Computed properties of Pt10Al2AsP (I4/mmm)

Pt10Al2AsP was derived from Pt5AlP (P4/mmm) by replacing 50% of the P by As in an ordered pattern.

Structure relaxed by PBEsol in the program VASP. Relaxed separately: the machine-learned potential PET-MAD-S 1.6.

Computing times, on virtual CPUs of a shared server
Method | k-points | One run
PBEsol (VASP) | 6×6×6 | 4.3 min on 1 CPU
PET-MAD-S 1.6 | n/a | under 1 s on 1 CPU
One run is the wall time to compute the 14-atom cell from scratch, at fixed geometry with those k-points, plus any analysis of its bands, orbitals and charges, which differs between methods.

The density of states is a broadened average over interpolated bands, and can be 20% or more from the value at the Fermi level itself. The formation energy's elemental references include orthorhombic P.

The crystal is tetragonal (I4/mmm). Its primitive cell in fractional coordinates:
a, b, c = 5.556, 5.556, 7.893 Å; α, β, γ = 69.39°, 110.61°, 90°
Al 0 0.5 0
Al 0.5 0 0
As 0.25 0.75 0.5
P 0.75 0.25 0.5
Pt 0.3937 0.6063 0.281
Pt 0.8873 0.1127 0.281
Pt 0.6127 0.3873 0.719
Pt 0.1063 0.8937 0.719
Pt 0.8873 0.6063 0.281
Pt 0.3937 0.1127 0.281
Pt 0.1063 0.3873 0.719
Pt 0.6127 0.8937 0.719
Pt 0.0015 0.9985 0.003
Pt 0.4985 0.5015 0.997

At 0 K, PET-MAD-S 1.6 finds no imaginary vibration in a supercell of 56 atoms. Its PBEsol energy of mixing from Pt5AlP and Pt5AlAs in the P4/mmm structure is +7 meV/atom.

Method | Formation energy (eV/atom) | Volume per atom (Å³) | Bulk modulus (GPa) | Density of states within 0.4 eV of E_F (states/eV per atom)
PBEsol | −0.578 | 15.09 | n/a | 0.20
PET-MAD-S 1.6 | −0.600 | 15.31 | 200 | n/a

It has no band gap in PBEsol, and the states at the Fermi level are mainly Pt d.